Computed properties of Ta3SbS10 (P4mm)

Ta3SbS10 was built from Ta3NbO10 (P4mm; itself made from Ta2O5 by substitution) by replacing O by S, then replacing Nb by Sb.

We optimised the atoms and lattice with plane-wave PBE in GPAW, keeping the symmetry. For comparison we relaxed it with the machine-learned potential PET-OMat-S.

Computing times, on virtual CPUs of a shared server
Method | k-points | One run
PBE (GPAW) | 5×5×3 | 2.6 min on 6 CPUs
r2SCAN (VASP) | 5×5×3 | not given
PET-OMat-S | n/a | under 1 s on 1 CPU
One run is the wall time to compute the 14-atom cell from scratch, at fixed geometry with those k-points, plus any analysis of its bands, orbitals and charges, which differs between methods.

A machine-learned potential finds that this structure, once disturbed, distorts and gains at least 249 meV per atom. The density of states is a broadened average over interpolated bands, and can be 20% or more from the value at the Fermi level itself. The formation energy's elemental references include the S8 molecule.

Property | PBE | PET-OMat-S
Formation energy (eV/atom) | −0.325 | −0.288
Volume per atom (Å³) | 38.74 | 38.88
Density of states within 0.4 eV of E_F (states/eV per atom) | 0.29 | n/a

It has no band gap in PBE, and the states at the Fermi level are mainly S p.

At 0 K, PET-OMat-S finds it unstable, with imaginary vibration at the zone centre (down to 92i cm⁻¹).

The crystal is tetragonal (P4mm). Its primitive cell in extended XYZ format, in Å:
14
Lattice="6.4537 0 0 0 6.4537 0 0 0 13.0234" pbc="T T T"
S 0 0 12.325
S 4.87 1.584 3.819
S 1.584 4.87 3.819
S 1.617 1.617 9.435
S 1.584 1.584 3.819
S 3.227 3.227 6.56
S 1.617 4.837 9.435
S 4.837 1.617 9.435
S 4.87 4.87 3.819
S 4.837 4.837 9.435
Sb 0 0 2.554
Ta 0 0 10.137
Ta 3.227 3.227 8.842
Ta 3.227 3.227 4.237